Relaxed structures: NbSe2I2

One point defect at a time was put into a sheet of NbSe2I2: Se vacancy (site 1 of 2); Nb vacancy. The perfect cell has 30 atoms. Its lattice was held, and the atoms relaxed.

A sheet of NbSe2I2, relaxed in r2SCAN (VASP):
30
Lattice="10.7503 6.2806 0 -10.4323 6.1658 0 0 0 17.4093" pbc="T T F"
Se -3.428 6.108 6.52
Se 3.633 6.146 6.52
Se 0.261 12.35 6.52
I -0.96 3.226 7.04
I -7.143 6.881 7.04
I -0.082 6.919 7.04
I 6.979 6.957 7.04
I -4.331 9.43 7.04
I 2.73 9.469 7.04
Se -4.38 4.498 7.84
Se 2.681 4.536 7.84
Se -0.691 10.74 7.84
Nb -1.263 0.746 8.705
Nb -9.169 5.419 8.705
Nb -2.109 5.458 8.705
Nb 4.952 5.496 8.705
Nb -4.634 6.95 8.705
Nb 2.427 6.989 8.705
Se 1.009 1.706 9.57
Se -2.363 7.911 9.57
Se 4.698 7.949 9.57
I -2.412 2.978 10.37
I 4.649 3.016 10.37
I -6.661 5.489 10.37
I 0.4 5.527 10.37
I 7.461 5.565 10.37
I 1.278 9.22 10.37
Se 0.057 0.096 10.89
Se -3.315 6.3 10.89
Se 3.746 6.338 10.89

A sheet of NbSe2I2, relaxed in PBEsol (GPAW):
30
Lattice="10.5461 6.1027 0 -10.2855 6.0791 0 0 0 17.4093" pbc="T T F"
Se -3.389 6.007 6.532
Se 3.555 6.015 6.532
Se 0.213 12.102 6.532
I -0.955 3.17 7.064
I -7.048 6.771 7.064
I -0.104 6.779 7.064
I 6.84 6.787 7.064
I -4.297 9.257 7.064
I 2.647 9.265 7.064
Se -4.348 4.384 7.848
Se 2.596 4.392 7.848
Se -0.746 10.479 7.848
Nb -1.256 0.742 8.705
Nb -9.03 5.337 8.705
Nb -2.086 5.345 8.705
Nb 4.858 5.353 8.705
Nb -4.598 6.829 8.705
Nb 2.346 6.837 8.705
Se 1.006 1.703 9.561
Se -2.335 7.79 9.561
Se 4.609 7.798 9.561
I -2.387 2.917 10.345
I 4.557 2.925 10.345
I -6.579 5.395 10.345
I 0.365 5.403 10.345
I 7.309 5.411 10.345
I 1.216 9.012 10.345
Se 0.047 0.08 10.878
Se -3.294 6.167 10.878
Se 3.65 6.175 10.878

A neutral Se vacancy (site 1 of 2) in a sheet of NbSe2I2, 30-atom cell, relaxed in r2SCAN (VASP):
29
Lattice="10.7503 6.2806 0 -10.4323 6.1658 0 0 0 17.4093" pbc="T T F"
Se -3.422 6.119 6.526
Se 0.23 12.298 6.493
I -1 3.195 7.003
I -7.151 6.831 7.003
Se 3.216 5.442 7.123
I -0.085 6.904 7.121
I 6.825 6.929 7.107
I 2.779 9.32 7.107
I -4.343 9.421 7.121
Se -4.388 4.484 7.806
Se -0.713 10.702 7.838
Nb -2.125 5.427 8.704
Nb -4.653 6.921 8.704
Nb 9.466 6.996 8.683
Nb 1.564 11.667 8.683
Nb 4.934 5.481 8.873
Nb 2.422 6.966 8.873
Se 1.006 1.703 9.454
Se -2.389 7.866 9.624
Se 4.679 7.916 9.763
I -2.423 2.938 10.345
I 4.495 3.009 10.316
I 0.468 5.389 10.316
I -6.69 5.46 10.345
I 7.525 5.52 10.446
I 1.206 9.254 10.446
Se 0.083 0.141 10.851
Se -3.357 6.229 10.9
Se 3.724 6.301 11.056

A neutral Se vacancy (site 1 of 2) in a sheet of NbSe2I2, 30-atom cell, relaxed in PBEsol (GPAW):
29
Lattice="10.5461 6.1027 0 -10.2855 6.0791 0 0 0 17.4093" pbc="T T F"
Se -3.374 6.033 6.541
Se 0.183 12.05 6.506
I -0.992 3.141 7.031
I -7.055 6.725 7.031
Se 3.167 5.358 7.084
I 6.701 6.769 7.139
I 2.698 9.135 7.139
I -0.094 6.763 7.153
I -4.315 9.258 7.153
Se -4.353 4.375 7.799
Se -0.769 10.44 7.842
Nb -2.104 5.311 8.708
Nb -4.618 6.798 8.708
Nb 9.265 6.811 8.682
Nb 1.499 11.401 8.682
Nb 4.836 5.333 8.874
Nb 2.339 6.809 8.874
Se 1.002 1.695 9.446
Se -2.364 7.741 9.622
Se 4.585 7.758 9.769
I -2.412 2.871 10.318
I 4.408 2.9 10.299
I 0.415 5.26 10.299
I -6.607 5.35 10.318
I 7.371 5.364 10.421
I 1.145 9.044 10.421
Se 0.072 0.121 10.839
Se -3.34 6.089 10.889
Se 3.617 6.12 11.043

A neutral Nb vacancy in a sheet of NbSe2I2, 30-atom cell, spin-polarized, relaxed in PBEsol (GPAW):
29
Lattice="10.5461 6.1027 0 -10.2855 6.0791 0 0 0 17.4093" pbc="T T F"
Se 3.629 6.101 6.457
Se 0.162 12.122 6.62
Se -3.36 5.983 6.74
I 6.886 6.723 7.021
I 0.047 7.103 7.004
I -4.36 9.238 6.963
I -0.837 3.015 7.092
I 2.863 9.43 7.148
I -7.137 6.896 7.17
Se 2.521 4.53 7.729
Se -0.67 10.375 7.899
Se -4.383 4.407 8.028
Nb 4.852 5.341 8.629
Nb 2.387 6.939 8.641
Nb -4.702 6.891 8.705
Nb -9.023 5.348 8.78
Nb 9.221 6.76 8.768
Se -2.372 7.809 9.382
Se 4.736 7.781 9.51
Se 0.849 1.702 9.68
I 4.405 2.942 10.24
I 7.268 5.142 10.261
I 0.557 5.374 10.317
I -2.598 2.629 10.405
I -6.593 5.459 10.447
I 1.294 9.002 10.388
Se -3.26 6.153 10.669
Se 3.607 6.21 10.789
Se 0.268 12.155 10.952
